Relaxed structures from a DFT study of interstitial Si in BeO (P63mc)

They can include metastable forms and reference structures, such as a clean host or a free molecule. Learned potentials proposed many of the starting structures, and made any amorphous part.

A periodic cell (Be52O52Si), relaxed in r2SCAN with forces of up to 0.14 eV/Å left:
105
Lattice="6.7271 6.991 0 -2.6908 9.3213 0 4.0363 2.3303 8.741" pbc="T T T"
Be 0.007 6.221 0.022
Be 2.692 6.222 0.008
Be -1.359 8.551 0.038
Be 1.351 8.567 0.024
Be 2.698 10.929 0.025
Be 5.396 10.868 0.008
Be 1.348 13.236 0.003
Be 4.042 13.22 0.019
Be -0.016 10.92 0.059
O 4.045 8.454 1.544
O 1.418 3.915 1.582
O 4.041 3.907 1.631
O 5.383 6.188 1.645
O 6.741 8.458 1.562
O 2.683 10.918 1.63
O 0.028 6.219 1.654
O 2.686 6.206 1.652
O -1.331 8.526 1.679
O 1.37 8.565 1.667
O -0.005 10.894 1.692
O 4.052 13.204 1.655
O 5.432 10.822 1.774
Be 0.232 2.988 1.994
Be 3.907 9.986 2.025
Be 5.386 7.722 2.136
Be 2.733 3.125 2.204
Be 1.355 5.439 2.188
Be 4.032 5.442 2.193
Be 2.691 7.745 2.189
Be 0.033 7.787 2.208
Be -1.32 10.062 2.207
Be 1.365 10.126 2.235
Be 2.682 12.468 2.183
Be 5.411 12.498 2.204
Be 4.038 14.759 2.216
Be 5.53 10.131 3.42
O 3.897 9.754 3.535
O 7.04 9.798 3.557
O 2.715 3.127 3.847
O 1.317 5.408 3.838
O 4.012 5.472 3.845
O 2.655 7.69 3.848
O 8.144 7.685 3.849
O 5.403 7.765 3.81
O 2.595 12.552 3.78
O 5.423 12.839 3.81
O 0.076 7.837 3.855
O 1.397 10.147 3.861
O 3.994 14.826 3.861
Be 1.32 3.836 4.327
Be 3.987 8.446 4.348
Be 4.001 3.926 4.37
Be 2.663 6.187 4.382
Be 5.363 6.239 4.374
Be 6.824 8.435 4.355
Be 1.391 8.613 4.381
Be 0.052 10.873 4.367
Be 2.874 11.038 4.45
Be 3.928 13.265 4.417
Be 6.807 13.32 4.391
Be 5.407 15.509 4.385
Si 4.979 11.374 4.733
O 4.032 3.918 6.034
O 2.677 6.225 6.042
O 5.358 6.267 6.033
O 1.355 8.57 6.047
O 4.022 8.6 6.018
O 6.721 8.581 5.997
O 9.403 8.56 6.019
O 8.044 10.883 6.002
O 5.384 15.563 6.039
O 2.617 10.899 6.138
O 6.727 13.248 6.064
O 4.017 13.312 6.124
O 5.385 11.011 6.371
Be 2.688 3.115 6.523
Be 5.368 7.821 6.542
Be 4.03 5.462 6.562
Be 2.683 7.785 6.569
Be 8.071 7.795 6.551
Be 1.313 10.117 6.585
Be 6.74 10.116 6.588
Be 8.065 12.438 6.565
Be 2.684 12.458 6.599
Be 4.024 14.839 6.585
Be 6.739 14.81 6.571
Be 3.951 10.129 6.659
Be 5.373 12.605 6.756
O 4.042 5.446 8.226
O 6.735 5.476 8.22
O 2.698 7.758 8.238
O 5.381 7.8 8.189
O 8.067 7.787 8.198
O 6.731 10.09 8.222
O 9.423 10.088 8.158
O 2.709 12.44 8.233
O 8.08 12.436 8.231
O 6.736 14.792 8.213
O 8.061 17.092 8.239
O 4.015 10.099 8.275
O 5.381 12.507 8.322
Be 4.036 3.852 8.693
Be 5.41 6.256 8.702
Be 9.413 8.542 8.738
Be 8.082 10.839 8.694

A periodic cell (Be52O52Si, charge -1, net moment 1 μB), relaxed in r2SCAN with forces of up to 0.17 eV/Å left:
105
Lattice="6.7271 6.991 0 -2.6908 9.3213 0 4.0363 2.3303 8.741" pbc="T T T"
Be -0.012 1.537 0.002
Be 5.386 6.204 0.012
Be 1.324 8.54 0.015
Be -0.016 10.874 0.017
Be 1.319 13.219 0.01
Be 4.014 13.216 0.007
O 1.292 3.729 1.428
O -0.166 6.265 1.428
O 2.774 6.264 1.523
Be 1.163 5.342 1.63
O 5.397 6.21 1.642
O 6.718 8.516 1.635
O -1.343 8.551 1.645
O 4.052 8.572 1.627
O 2.677 10.876 1.643
O 5.369 10.884 1.609
O 3.984 13.218 1.641
O 3.988 3.892 1.654
O 1.336 8.528 1.66
O -0.008 10.872 1.657
Be 6.709 10.075 2.14
Be 5.34 12.446 2.142
Be 2.626 3.135 2.183
Be 4.041 5.447 2.189
Be 0.003 7.717 2.182
Be 2.712 7.783 2.178
Be 5.378 7.765 2.163
Be -1.347 10.093 2.18
Be 1.336 10.093 2.181
Be 4.039 10.119 2.168
Be 2.648 12.431 2.172
Be 4.042 14.766 2.18
Si 1.607 5.6 3.482
O 4.256 5.451 3.842
O 5.405 7.769 3.826
O 8.078 7.767 3.833
O 2.834 7.967 3.837
O 6.691 9.999 3.791
O 1.352 10.091 3.826
O 4.076 10.174 3.825
O 2.639 12.428 3.818
O 5.258 12.481 3.789
O 4.087 14.777 3.834
O 2.663 3.056 3.861
O -0.027 7.784 3.862
Be 2.692 10.886 4.347
Be 3.954 13.215 4.344
Be 4.001 3.907 4.362
Be 5.484 6.232 4.376
Be 3.056 6.435 4.443
Be 1.38 8.527 4.362
Be 6.717 8.509 4.353
Be 4.119 8.659 4.367
Be 0.024 10.839 4.373
Be 5.432 10.942 4.356
Be 5.393 15.567 4.375
Be 7.986 10.622 4.548
Be 6.437 13.283 4.561
O 7.396 12.067 4.753
O 4.015 3.868 6.014
O 2.732 6.247 6.033
O 5.387 6.22 6.03
O 1.341 8.545 6.016
O 6.702 8.528 6.019
O 4.055 8.579 6.026
O 2.689 10.881 6.001
O 5.395 10.911 6.023
O 3.976 13.21 6.005
O 5.352 15.589 6.017
O 6.759 17.814 6.022
O 8.116 10.636 6.185
O 6.519 13.383 6.202
Be 7.985 12.394 6.318
Be 4.013 5.416 6.536
Be 2.671 7.772 6.536
Be 5.373 7.766 6.541
Be 8.068 7.783 6.545
Be 1.365 10.081 6.547
Be 4.045 10.139 6.526
Be 2.665 12.433 6.543
Be 4.042 14.759 6.533
Be 2.73 3.03 6.614
Be 6.705 10.068 6.601
Be 5.312 12.46 6.622
Be 6.684 14.849 6.623
O 3.992 5.4 8.148
O 2.637 7.762 8.148
O 6.741 5.417 8.158
O 5.359 7.759 8.198
O 8.077 7.771 8.179
O 4.02 10.134 8.154
O 6.689 10.105 8.213
O 9.435 10.067 8.242
O 2.68 12.433 8.2
O 8.037 12.424 8.165
O 8.081 17.09 8.201
O 5.342 12.419 8.25
O 6.705 14.806 8.255
Be 5.357 6.125 8.606
Be 3.944 8.585 8.605
Be 6.758 8.568 8.69
Be 2.685 10.885 8.739
Be 8.066 10.89 8.706
Be 6.719 13.207 8.713
Be 9.373 13.19 8.676

A periodic cell (Be52O52Si, charge -2), relaxed in r2SCAN with forces of up to 0.25 eV/Å left:
105
Lattice="6.7271 6.991 0 -2.6908 9.3213 0 4.0363 2.3303 8.741" pbc="T T T"
Be 0.068 1.46 0.003
Be 5.374 6.262 0.002
Be 4.037 8.473 0.039
Be 2.774 10.934 0.041
Be 1.264 13.224 0.031
Be 5.447 10.515 0.236
Be 3.775 13.411 0.247
O 1.326 3.862 1.649
O 0.05 6.23 1.612
O -1.329 8.524 1.647
O 1.375 8.565 1.644
O 0.009 10.879 1.636
O 3.977 3.888 1.685
O 2.704 6.202 1.652
O 5.389 6.236 1.658
O 4.036 8.484 1.7
O 6.772 8.488 1.672
O 2.72 10.893 1.69
O 5.408 10.665 1.852
Be 5.302 12.371 1.946
O 3.882 13.312 1.86
Be 2.669 3.112 2.195
Be 1.332 5.415 2.162
Be 4.062 5.429 2.17
Be 0.008 7.75 2.158
Be 2.694 7.744 2.18
Be 5.404 7.756 2.201
Be 4.021 10.045 2.244
Be -1.306 10.067 2.187
Be 1.365 10.133 2.152
Be 6.773 10.032 2.268
Be 2.636 12.438 2.258
Be 4.037 14.809 2.271
O 2.7 3.123 3.842
O 1.356 5.418 3.786
O 4.121 5.407 3.77
O 0.01 7.766 3.782
O 2.704 7.757 3.813
O 5.426 7.761 3.834
O 8.112 7.763 3.84
O 1.352 10.166 3.756
O 5.384 12.413 3.795
O 4.024 10.088 3.865
O 6.78 10.074 3.891
O 2.691 12.416 3.886
O 4.078 14.793 3.895
Be 1.319 8.616 4.246
Be 2.747 6.136 4.254
Be 4.083 8.547 4.328
Be 5.404 10.888 4.348
Be 6.719 13.188 4.329
Be 1.369 3.905 4.419
Be 4.06 3.877 4.389
Be 5.416 6.21 4.393
Be 6.77 8.534 4.399
Be 0.017 10.899 4.373
Be 2.696 10.874 4.388
Be 4.075 13.197 4.355
Be 5.435 15.534 4.419
O 2.9 6.057 5.777
O 1.33 8.791 5.766
O 4.104 8.553 5.922
O 6.694 13.181 5.934
O 4.089 3.84 6.024
O 5.443 6.206 6.03
O 6.764 8.546 6.022
O 9.418 8.6 6.011
O 2.734 10.892 6.029
O 5.415 10.878 6.005
O 8.105 10.9 6.041
O 4.066 13.207 6.023
O 5.43 15.553 6.045
Be 2.657 7.735 6.12
Be 4.1 5.395 6.542
Be 5.41 7.759 6.547
Be 4.073 10.093 6.534
Be 6.772 10.123 6.546
Be 1.356 10.154 6.532
Be 5.429 12.443 6.531
Be 2.699 3.14 6.563
Be 8.111 7.768 6.563
Be 2.741 12.42 6.561
Be 8.17 12.621 6.633
Be 6.947 14.746 6.63
Be 4.102 14.764 6.562
O 8.357 14.148 7.12
O 4.112 5.266 8.207
O 6.705 5.434 8.21
O 5.54 7.767 8.185
O 8.097 7.794 8.222
O 6.752 10.076 8.21
O 9.431 10.097 8.223
O 4.167 10.215 8.178
O 2.751 12.382 8.21
O 5.447 12.477 8.203
O 8.009 17.206 8.199
Si 2.641 7.716 8.345
O 8.067 12.263 8.341
O 6.583 14.843 8.339
Be 5.339 6.204 8.725
Be 6.79 8.546 8.738
Be 4.306 8.691 8.662
Be 2.722 10.814 8.72
Be 5.461 10.95 8.725
Be 4.07 13.208 8.722

A periodic cell (Be52O52Si, charge -3, net moment 1 μB), relaxed in r2SCAN with forces of up to 0.30 eV/Å left:
105
Lattice="6.7271 6.991 0 -2.6908 9.3213 0 4.0363 2.3303 8.741" pbc="T T T"
Be 0.009 1.518 0.045
Be 1.341 3.845 0.008
Be 2.701 6.172 0.008
Be 4.049 8.496 0.019
Be 5.37 10.811 0.038
O 1.434 8.451 1.397
O -0.017 11.017 1.386
O -0.003 6.04 1.515
O -1.399 8.516 1.478
O 1.329 3.848 1.646
O 4.033 3.879 1.678
O 2.674 6.173 1.659
O 5.367 6.187 1.654
O 4.028 8.497 1.659
O 6.695 8.526 1.651
O 2.649 10.794 1.701
O 5.349 10.809 1.667
O 4.049 13.168 1.675
Be 0.005 7.638 1.792
Be 1.209 10.003 1.893
Be 2.696 3.064 2.136
Be 1.325 5.385 2.191
Be 4.028 5.405 2.189
Be 2.649 7.735 2.19
Be 5.397 7.738 2.19
Be 4.003 10.041 2.217
Be 6.722 10.029 2.19
Be 2.687 12.379 2.178
Be 5.38 12.384 2.178
Be 4.059 14.739 2.173
Be -1.127 9.956 2.312
O 0.28 9.665 3.017
Si 0.039 7.868 3.746
O 2.732 2.961 3.799
O 1.389 5.255 3.836
O 3.974 5.37 3.84
O 5.323 7.737 3.849
O 6.717 10.07 3.845
O 5.36 12.314 3.836
O 3.849 14.734 3.836
O 2.823 7.72 3.861
O 7.783 7.782 3.933
O 4.089 10.056 3.871
O 2.726 12.397 3.852
Be 4.033 3.791 4.349
Be 0.114 10.615 4.27
Be 1.408 3.728 4.359
Be 2.649 6.163 4.371
Be 5.271 6.178 4.364
Be 4.064 8.512 4.393
Be 6.614 8.55 4.414
Be 5.402 10.819 4.377
Be 6.761 12.928 4.436
Be 4.063 13.223 4.352
Be 2.872 10.93 4.537
Be 5.062 15.624 4.49
O 1.645 10.117 4.626
Be 1.668 8.564 4.661
Be 6.729 14.751 5.872
O 4.043 3.83 6.007
O 2.686 6.143 6.038
O 5.324 6.184 6.021
O 5.434 10.828 6.03
O 8.11 10.809 6.017
O 4.069 13.239 6.011
O 4.036 8.506 6.056
O 6.671 8.53 6.06
O 9.358 8.514 6.089
O 6.747 13.059 6.063
O 5.269 15.572 6.122
O 2.924 10.979 6.196
O 1.436 8.438 6.26
Be 1.399 10.092 6.35
Be 6.769 10.053 6.541
Be 5.39 12.407 6.544
Be 2.702 3.029 6.565
Be 4.018 5.375 6.558
Be 2.707 7.671 6.648
Be 5.375 7.728 6.564
Be 8.062 7.759 6.598
Be 4.103 10.06 6.6
Be 8.079 12.362 6.586
Be 2.736 12.463 6.576
Be 4.015 14.771 6.571
O 4.028 5.401 8.211
O 6.7 5.462 8.161
O 2.704 7.671 8.244
O 5.398 7.715 8.19
O 4.064 10.012 8.204
O 6.782 10.04 8.155
O 9.429 10.074 8.223
O 5.373 12.394 8.151
O 8.07 12.372 8.23
O 2.673 12.45 8.171
O 8.064 17.063 8.187
O 8.069 7.747 8.252
O 6.707 14.706 8.368
Be 5.434 10.82 8.606
Be 2.645 10.865 8.641
Be 4.009 13.236 8.623
Be 4.039 8.435 8.688
Be 9.439 8.504 8.731
Be 6.714 13.198 8.736
Be 5.406 15.493 8.733
Be 8.032 15.497 8.688

A periodic cell (Be52O52Si, charge -4), relaxed in r2SCAN with forces of up to 0.10 eV/Å left:
105
Lattice="6.7271 6.991 0 -2.6908 9.3213 0 4.0363 2.3303 8.741" pbc="T T T"
Be 1.367 8.531 0
Be 1.316 3.785 0.074
O 1.27 5.321 0.089
Be -0.043 6.18 0.083
O 5.367 6.119 1.464
O 6.777 8.531 1.469
O 3.985 8.596 1.48
O 4.016 3.863 1.613
O -1.379 8.532 1.608
O 1.319 8.539 1.627
O 0.036 10.839 1.59
O 2.676 10.877 1.593
O 5.386 10.86 1.622
O 4.003 13.17 1.619
O 1.369 3.72 1.707
O -0.109 6.249 1.72
Be 1.388 5.423 1.845
O 2.753 6.242 1.769
Be 5.356 7.743 1.87
Be -1.346 10.083 2.121
Be 3.99 14.751 2.149
Be 2.705 3.054 2.201
Be 4.026 5.456 2.176
Be 2.707 7.749 2.155
Be -0.038 7.771 2.191
Be 6.729 10.039 2.191
Be 1.357 10.074 2.161
Be 4.035 10.074 2.151
Be 2.664 12.418 2.159
Be 5.354 12.405 2.204
O 5.59 17.06 3.71
O 2.721 3.063 3.834
O 3.993 5.303 3.833
O 1.354 5.494 3.817
O -0.069 7.767 3.817
O 2.523 7.812 3.781
Si 5.442 7.815 3.832
O 1.391 10.092 3.794
O 3.958 10.219 3.76
O 6.826 10.259 3.77
O 2.672 12.431 3.803
O 5.377 12.383 3.823
O 4.06 14.599 3.788
Be 2.694 6.252 4.283
Be 1.249 8.54 4.346
Be 5.398 10.799 4.334
Be 6.734 13.188 4.31
Be 5.291 15.56 4.31
Be 4.017 3.833 4.372
Be 1.391 3.997 4.364
Be 5.365 5.948 4.429
Be 3.744 8.69 4.376
Be 7.102 8.733 4.353
Be 0.09 10.85 4.37
Be 2.691 10.913 4.383
Be 4.06 13.126 4.352
Be 5.102 7.706 5.838
O 7.526 8.898 5.762
O 3.61 8.634 5.943
O 4.042 3.86 6.013
O 2.694 6.258 5.993
O 1.219 8.506 6.001
O 0.247 10.815 6.001
O 2.71 10.932 5.971
O 5.414 10.885 5.956
O 8.203 11.056 5.977
O 4.05 13.191 6.001
O 6.694 13.22 5.99
O 5.324 15.537 5.966
O 5.325 6.054 6.096
Be 8.243 7.779 6.45
Be 2.661 3.081 6.466
Be 2.55 7.755 6.549
Be 6.652 9.918 6.503
Be 1.498 10.071 6.512
Be 2.707 12.39 6.508
Be 5.384 12.385 6.5
Be 8.082 12.485 6.497
Be 6.645 14.754 6.508
Be 3.981 5.4 6.551
Be 4.004 14.753 6.556
Be 4.419 9.751 6.679
O 5.637 8.669 6.884
O 8.019 7.737 8.08
O 9.403 10.066 8.136
O 3.993 5.409 8.186
O 6.713 5.405 8.199
O 2.654 7.752 8.212
Be 6.486 8.493 8.194
O 6.744 10.169 8.184
O 2.712 12.397 8.154
O 5.381 12.415 8.166
O 8.065 12.482 8.154
O 6.682 14.763 8.175
O 8.103 17.046 8.163
O 4.05 10.066 8.256
Be 4.044 3.852 8.633
Be 9.373 8.491 8.616
Be 8.042 10.899 8.632
Be 2.699 10.844 8.698
Be 4.046 13.175 8.705
Be 6.712 13.206 8.699
Be 9.405 13.197 8.728
Be 8.046 15.521 8.723
Be 5.333 15.553 8.713

A periodic cell (Be52O52Si), relaxed in r2SCAN:
105
Lattice="6.7271 6.991 0 -2.6908 9.3213 0 4.0363 2.3303 8.741" pbc="T T T"
Be 2.511 6.327 0.048
Be -1.424 8.64 0.004
Be 0.031 10.833 0.009
Be 5.192 10.807 0.036
Be 1.433 8.487 0.05
Si 0.397 6.57 0.372
O 1.371 3.943 1.635
O 4.054 3.897 1.646
O 5.421 6.243 1.65
O 6.726 8.61 1.634
O 4.058 13.224 1.613
O -1.341 8.613 1.662
O 4.043 8.562 1.659
O 0.004 10.908 1.659
O 2.705 10.907 1.653
O 5.36 10.913 1.653
O 2.777 6.231 1.759
O 1.365 8.632 1.753
O -0.045 6.375 2.02
Be 2.715 3.135 2.185
Be 4.087 5.445 2.177
Be 2.707 7.791 2.228
Be 5.387 7.794 2.177
Be 4.023 10.107 2.205
Be -1.347 10.159 2.183
Be 1.361 10.168 2.209
Be 6.73 10.159 2.168
Be 2.708 12.455 2.166
Be 5.346 12.461 2.239
Be 4.064 14.779 2.167
Be 1.431 5.472 2.272
Be -0.006 7.948 2.365
O 2.694 3.129 3.826
O 4.059 5.425 3.813
O 5.387 7.783 3.827
O 8.076 7.802 3.821
O 6.73 10.138 3.806
O 1.349 10.158 3.848
O 2.705 12.449 3.824
O 4.066 14.762 3.809
O 1.355 5.444 3.869
O 2.691 7.793 3.874
O -0.012 7.858 3.942
O 4.034 10.1 3.852
O 5.359 12.427 3.88
Be 2.711 6.205 4.333
Be 5.398 6.189 4.3
Be 6.746 8.586 4.323
Be 1.353 3.898 4.371
Be 4.046 3.887 4.351
Be 4.04 8.549 4.378
Be 1.338 8.615 4.38
Be -0.005 10.907 4.38
Be 2.694 10.907 4.371
Be 5.379 10.884 4.384
Be 4.038 13.218 4.386
Be 6.717 13.234 4.382
Be 5.356 15.585 4.412
O 5.381 6.136 5.896
O 2.687 6.171 5.941
O 6.764 8.583 5.935
O 4.036 3.876 6.007
O 1.291 8.602 5.985
O 9.41 8.569 6.024
O 2.681 10.893 6.007
O 5.378 10.862 6.021
O 8.083 10.885 5.995
O 4.041 13.195 6.029
O 6.722 13.216 6.029
O 5.343 15.562 6.042
O 4.023 8.509 6.068
Be 4.035 5.42 6.448
Be 2.543 7.728 6.398
Be 5.501 7.699 6.361
Be 4.011 10.114 6.54
Be 6.75 10.108 6.526
Be 8.059 12.419 6.542
Be 2.688 3.118 6.553
Be 8.061 7.796 6.597
Be 1.332 10.131 6.554
Be 2.691 12.441 6.555
Be 5.383 12.414 6.576
Be 4.033 14.744 6.556
Be 6.69 14.778 6.558
O 5.664 7.437 7.862
O 2.364 7.516 7.945
Be 3.948 7.371 8.034
O 6.824 10.136 8.13
O 6.783 5.342 8.213
O 4.006 5.576 8.169
O 8.1 7.79 8.225
O 9.448 10.13 8.207
O 3.935 10.322 8.168
O 5.398 12.407 8.223
O 8.012 12.356 8.207
O 2.649 12.503 8.208
O 6.681 14.764 8.2
O 8.072 17.098 8.2
Be 4.022 3.933 8.737
Be 5.533 6.137 8.736
Be 9.405 8.55 8.737
Be 8.084 10.85 8.734
Be 6.695 13.206 8.733
Be 8.051 15.517 8.681
Be 5.387 15.564 8.73

A periodic cell (Be52O52Si, charge +3, net moment 1 μB), relaxed in r2SCAN with forces of up to 0.15 eV/Å left:
105
Lattice="6.7271 6.991 0 -2.6908 9.3213 0 4.0363 2.3303 8.741" pbc="T T T"
Be -0.003 1.563 0.018
Be 1.352 3.889 0.013
Be 0.022 6.21 0.047
Be 2.693 6.218 0.01
Be -1.345 8.572 0.041
Be 1.379 8.563 0.027
Be 5.408 10.851 0.028
Be 1.337 13.221 0.004
Be 4.033 13.207 0.042
Be 5.351 6.238 0.051
O 4.046 8.548 1.646
O -0.021 10.896 1.627
O 5.412 10.887 1.643
O 1.354 3.898 1.654
O 4.045 3.889 1.659
O 0.006 6.225 1.666
O 2.695 6.217 1.651
O 5.38 6.22 1.671
O -1.347 8.554 1.664
O 1.348 8.555 1.657
O 6.726 8.554 1.655
O 2.697 10.88 1.652
O 4.039 13.209 1.673
Be 1.298 10.115 2.036
Be 4.089 10.103 2.038
Be 2.699 7.756 2.138
Be 2.692 12.453 2.097
Be 2.685 3.126 2.173
Be 1.354 5.443 2.19
Be 4.036 5.445 2.189
Be -0.014 7.769 2.173
Be 5.401 7.766 2.17
Be -1.36 10.11 2.18
Be 6.754 10.104 2.181
Be 5.4 12.44 2.187
Be 4.036 14.772 2.197
O 4.144 10.147 3.74
O 1.245 10.153 3.736
O 2.688 3.126 3.842
O 4.046 5.428 3.848
O 1.352 5.451 3.846
O -0.003 7.783 3.837
O 2.696 7.754 3.815
O 5.386 7.77 3.837
O 8.051 7.777 3.839
O 6.75 10.107 3.84
O 5.403 12.449 3.849
O 2.699 12.369 3.86
O 4.035 14.754 3.851
Be 1.315 8.501 4.242
Be 4.074 8.493 4.249
Si 2.695 10.767 4.294
Be 1.351 3.906 4.372
Be 3.98 3.921 4.397
Be 2.695 6.189 4.365
Be 5.387 6.209 4.378
Be 6.722 8.555 4.372
Be -0.116 10.934 4.369
Be 5.503 10.934 4.371
Be 6.75 13.222 4.375
Be 4.109 13.251 4.402
Be 5.37 15.552 4.375
Be 2.691 9.266 5.711
O 4.05 3.878 6.028
O 2.699 6.186 6.033
O 5.38 6.227 6.027
O 6.707 8.555 6.027
O 9.385 8.567 6.02
O 5.42 10.902 6.023
O 8.081 10.883 6.027
O 4.042 13.213 6.032
O 6.744 13.231 6.032
O 5.392 15.551 6.027
O 1.383 8.583 6.061
O 4 8.581 6.058
O 2.697 10.876 6.058
Be 2.681 3.14 6.581
Be 4.06 5.426 6.576
Be 5.431 7.739 6.592
Be 8.03 7.774 6.575
Be 6.773 10.099 6.572
Be 8.065 12.41 6.569
Be 2.7 12.54 6.624
Be 5.406 12.466 6.575
Be 6.679 14.745 6.587
Be 4.043 14.784 6.57
Be 2.697 7.556 6.728
Be 1.122 10.158 6.725
Be 4.262 10.156 6.72
O 4.047 5.438 8.209
O 6.732 5.452 8.204
O 5.378 7.777 8.21
O 8.073 7.778 8.212
O 4.055 10.114 8.247
O 6.731 10.105 8.211
O 9.422 10.101 8.213
O 2.693 12.436 8.213
O 5.389 12.44 8.215
O 8.083 12.434 8.217
O 6.737 14.773 8.213
O 2.697 7.76 8.255
O 8.061 17.103 8.251
Be 8.08 10.871 8.732
Be 4.031 13.233 8.735
Be 6.738 13.215 8.713

A periodic cell (Be112O112Si, charge +2), relaxed in r2SCAN:
225
Lattice="-1.3454 11.6517 -4.3705 -9.4179 6.991 4.3705 9.4179 -2.3303 8.741" pbc="T T T"
O -1.363 8.548 -2.716
O -2.711 10.884 -2.722
O -0.01 10.88 -2.719
O -4.03 13.215 -2.715
Be -1.353 10.097 -2.193
Be -2.657 12.432 -2.173
O -1.369 10.095 -0.553
O -0.001 3.107 -0.523
O -1.358 5.433 -0.519
O -2.703 7.757 -0.53
O -0.019 7.766 -0.532
O -4.047 10.09 -0.532
O 1.338 10.104 -0.537
O -2.679 12.434 -0.527
O -5.308 12.414 -0.379
O -6.728 14.818 -0.431
Be 1.338 8.523 -0.051
Be -0.037 10.894 -0.058
Be 0.026 1.559 0.004
Be -1.328 3.893 0.012
Be -2.696 6.208 0.012
Be -0.007 6.21 0.001
Be -4.039 8.529 0.014
Be -1.36 8.544 -0.006
Be -2.697 10.877 0.007
Be -6.728 13.225 0.05
Be -8.087 15.559 0.045
Be -5.363 10.854 0.076
Be -3.983 13.223 0.088
O 2.689 6.203 1.643
O -1.355 8.545 1.647
O 1.334 8.515 1.589
O 4.046 8.516 1.59
O -0.058 10.899 1.569
O 2.69 10.857 1.631
O 0.003 1.558 1.651
O -4.048 3.861 1.67
O -1.347 3.886 1.661
O 1.345 3.885 1.658
O -5.382 6.203 1.663
O -2.695 6.208 1.659
O -0.006 6.211 1.652
O -6.722 8.535 1.669
O -4.039 8.541 1.659
O -8.073 10.862 1.692
O -5.385 10.86 1.693
O -2.708 10.877 1.653
O -9.446 13.218 1.701
O -6.73 13.205 1.684
O -4.015 13.217 1.699
O -1.346 13.213 1.653
O -8.089 15.544 1.678
O -5.367 15.546 1.678
Be 1.244 10.074 1.949
Be 4.136 10.075 1.947
Be 2.69 7.747 2.113
Be 1.351 0.785 2.174
Be -2.674 3.132 2.212
Be 0.007 3.112 2.192
Be 2.69 3.109 2.186
Be -4.036 5.443 2.203
Be -1.345 5.439 2.192
Be 1.342 5.432 2.181
Be 4.036 5.431 2.181
Be -5.378 7.761 2.2
Be -2.698 7.765 2.189
Be -0.019 7.754 2.154
Be -6.728 10.087 2.22
Be -4.041 10.091 2.207
Be -1.377 10.099 2.163
Be -8.081 12.43 2.209
Be -5.378 12.429 2.208
Be -2.685 12.429 2.205
Be -0.018 12.434 2.16
Be -9.436 14.769 2.205
Be -6.728 14.762 2.185
Be -4.02 14.77 2.201
Be -8.081 17.096 2.181
O 1.17 10.096 3.57
O 4.211 10.095 3.568
O 1.344 0.791 3.817
O 4.038 0.78 3.833
O 0.002 3.113 3.841
O 2.691 3.109 3.84
O 5.375 3.108 3.841
O -6.732 5.444 3.848
O -4.029 5.444 3.847
O -1.34 5.441 3.842
O 1.348 5.439 3.839
O 4.034 5.438 3.84
O -8.065 7.768 3.841
O -5.379 7.767 3.844
O -2.689 7.77 3.84
O -0.005 7.764 3.828
O 2.69 7.764 3.791
O 5.384 7.762 3.829
O -4.043 10.095 3.849
O -1.379 10.102 3.83
O -8.079 12.427 3.849
O -5.38 12.426 3.848
O -2.689 12.426 3.849
O -0.011 12.426 3.835
O -6.728 14.752 3.822
O -4.021 14.758 3.836
O -2.687 3.106 3.856
O -6.728 10.095 3.856
Si 2.691 10.644 4.068
Be 4.038 -0.775 4.305
Be 2.684 1.56 4.347
Be 5.39 1.559 4.347
Be 1.314 8.509 4.272
Be 4.066 8.509 4.274
Be -5.375 15.514 4.319
Be 0.008 1.564 4.37
Be -4.023 3.907 4.416
Be -1.336 3.891 4.379
Be 1.347 3.882 4.371
Be 4.033 3.88 4.372
Be -8.074 6.22 4.374
Be -5.379 6.218 4.377
Be -2.686 6.22 4.372
Be 0.001 6.206 4.368
Be 2.691 6.192 4.358
Be 5.38 6.203 4.373
Be -6.721 8.544 4.378
Be -4.039 8.543 4.375
Be -1.361 8.547 4.364
Be 6.738 8.548 4.365
Be -8.071 10.874 4.381
Be -5.386 10.873 4.381
Be -2.718 10.877 4.379
Be -0.1 10.903 4.354
Be -6.728 13.195 4.363
Be -4.036 13.202 4.372
Be -1.364 13.216 4.378
Be 1.297 13.204 4.405
Be 2.689 9.542 5.708
O 2.691 1.546 6.014
O 5.383 1.545 6.015
O -1.332 3.894 6.024
O 1.351 3.882 6.027
O 4.035 3.875 6.031
O 6.712 3.884 6.034
O -5.383 6.214 6.027
O -2.679 6.224 6.022
O 0.021 6.238 6.021
O 2.693 6.212 6.028
O 5.363 6.231 6.029
O -6.722 8.547 6.024
O -4.034 8.549 6.023
O -1.329 8.556 6.019
O 1.405 8.62 6.037
O 3.974 8.619 6.037
O -5.384 10.874 6.029
O -2.698 10.876 6.029
O -0.01 10.885 6.027
O -4.033 13.2 6.024
O -1.346 13.209 6.03
O 1.356 13.181 6.04
O -2.685 15.54 6.018
Be 4.037 0.792 6.438
Be 6.745 0.781 6.531
Be -4.028 5.446 6.548
Be -1.335 5.441 6.547
Be -5.38 7.772 6.544
Be -2.693 7.776 6.544
Be -4.02 14.744 6.525
Be 0.003 3.109 6.56
Be 2.689 3.103 6.56
Be 5.379 3.102 6.562
Be 8.058 3.108 6.58
Be 1.341 5.42 6.565
Be 4.043 5.416 6.569
Be 6.72 5.436 6.564
Be -0.03 7.762 6.577
Be 5.41 7.758 6.58
Be -4.046 10.101 6.56
Be -1.381 10.102 6.571
O 2.689 10.845 6.566
Be -2.696 12.427 6.563
Be -0.019 12.454 6.583
Be -1.344 14.763 6.562
Be 2.691 7.65 6.666
Be 2.69 12.465 6.681
Be 1.182 10.215 6.818
Be 4.198 10.213 6.817
O 8.104 -1.549 8.2
O 4.037 0.666 8.191
O 6.739 0.774 8.204
O 0.005 3.106 8.212
O 2.699 3.07 8.218
O 5.37 3.069 8.219
O -4.027 5.443 8.201
O -1.323 5.437 8.188
O 1.357 5.427 8.212
O 4.033 5.42 8.217
O -2.68 7.786 8.187
O 0.006 7.768 8.207
O 2.691 7.761 8.247
O -1.361 10.108 8.219
O -2.699 12.429 8.215
O -0.007 12.428 8.227
O -1.35 14.761 8.212
O 1.268 10.086 8.363
Be 6.825 -0.749 8.724
Be -1.338 3.887 8.734
Be -2.653 6.233 8.682
Be 0.012 6.206 8.744
Be -1.345 8.555 8.747
Be -1.357 13.21 8.75
Be 5.431 1.552 8.777
Be 1.346 3.874 8.75
Be 4.036 3.866 8.759
Be 2.695 6.186 8.78
Be 1.326 8.526 8.816
Be -2.708 10.878 8.752
Be -0.057 10.894 8.831
O -2.632 6.239 10.309
O 1.35 3.875 10.398
O 0.016 6.214 10.391
O -1.341 8.551 10.395
Be 2.691 3.111 10.945
Be -1.315 5.439 10.905
Be 1.354 5.432 10.936
Be 0.001 7.765 10.944
